Relaxed structures: VMnP

Films of VMnP with (100) faces were cut to different thicknesses. Each has the bulk's composition, and bare surfaces. Indices refer to the conventional cell of the ordered crystal (P4/nmm). The in-plane lattice was held at the bulk's, and all atoms relaxed.

The (100) surface of VMnP (P4/nmm), 3.5 Å film, spin-polarized, relaxed in PBE (VASP):
6
Lattice="3.4619 0 0 0 6.0634 0 0 0 14.7369" pbc="T T F"
Mn 0 5.936 6.324
P 1.731 1.527 6.36
V 1.731 3.89 6.873
V 0 2.174 7.863
Mn 1.731 0.128 8.413
P 0 4.536 8.377

The (100) surface of VMnP (P4/nmm), 6.9 Å film, spin-polarized, relaxed in PBE (VASP) (doubtful):
12
Lattice="3.4619 0 0 0 6.0634 0 0 0 18.2107" pbc="T T F"
Mn 0 6.039 6.311
P 1.731 1.622 6.521
V 1.731 3.976 6.803
Mn 1.731 0.015 8.197
V 0 2.116 8.281
P 0 4.531 8.279
P 1.731 1.533 9.931
V 1.731 3.947 9.93
Mn 0 6.048 10.014
V 0 2.088 11.408
P 0 4.441 11.69
Mn 1.731 0.024 11.899

The (100) surface of VMnP (P4/nmm), 8.7 Å film, spin-polarized, relaxed in PBE (VASP) (doubtful):
15
Lattice="3.4619 0 0 0 6.0634 0 0 0 19.9476" pbc="T T F"
Mn 0 6.043 6.283
P 1.731 1.632 6.526
V 1.731 3.986 6.818
Mn 1.731 0 8.169
V 0 2.097 8.285
P 0 4.501 8.306
Mn 0 0 9.974
P 1.731 1.508 9.974
V 1.731 3.922 9.974
P 0 4.501 11.641
V 0 2.097 11.662
Mn 1.731 0 11.779
V 1.731 3.986 13.13
P 1.731 1.632 13.421
Mn 0 6.043 13.664
